Computed properties of Li2Ga5 (P4/mbm)

This crystal was derived from Li2Sn5 (P4/mbm) by replacing Sn by Ga.

The geometry is from r2SCAN (VASP, 520 eV cutoff) under symmetry constraints. Values from the machine-learned potential PET-OMAD-S follow a separate relaxation.

Computing times, on virtual CPUs of a shared server
Method | k-points | Work | Runs | Total CPU time
r2SCAN (VASP) | 3×3×11 | 6 cells of 14 atoms, relaxed | 54 | 5.9 h
MS2 (VASP) | 3×3×11 | 6 cells of 14 atoms, fixed geometry | 22 | 2.8 h
PET-OMAD-S | n/a | 6 cells of 14 atoms, relaxed, some with phonons and elastic constants | 119 | 0.5 min
This crystal was computed as one of a series. A total includes any relaxation, mostly from another method's geometry, and further runs for band edges, spin states, other properties or references, whose cells and meshes can differ.

The density of states is a broadened average over interpolated bands, and can be 20% or more from the value at the Fermi level itself. In a related crystal, the density of states within 0.4 eV of E_F still moved on a denser k-mesh. A review of the runs doubts the density of states from r2SCAN (VASP) and MS2 (VASP), as the k-mesh, or the interpolation on it, may be too coarse.

The crystal is tetragonal (P4/mbm). Its primitive cell in POSCAR format:
Li2Ga5
1.0
9.0169 0 0
0 9.0169 0
0 0 2.8133
Li Ga
4 10
Direct
0.8165 0.3165 0.5
0.6835 0.8165 0.5
0.3165 0.1835 0.5
0.1835 0.6835 0.5
0.7979 0.054 0
0.2021 0.946 0
0.946 0.7979 0
0.054 0.2021 0
0 0.5 0
0.5 0 0
0.7021 0.554 0
0.446 0.7021 0
0.554 0.2979 0
0.2979 0.446 0

At 0 K, PET-OMAD-S finds a vibration that is very soft or unstable.

Method | Formation energy (eV/atom) | Volume per atom (Å³) | Bulk modulus (GPa) | Density of states within 0.4 eV of E_F (states/eV per atom)
r2SCAN | −0.169 | 16.34 | n/a | 0.30
PET-OMAD-S | −0.188 | 16.08 | 49 | n/a

It has no band gap in r2SCAN, and the states at the Fermi level are mainly Ga p.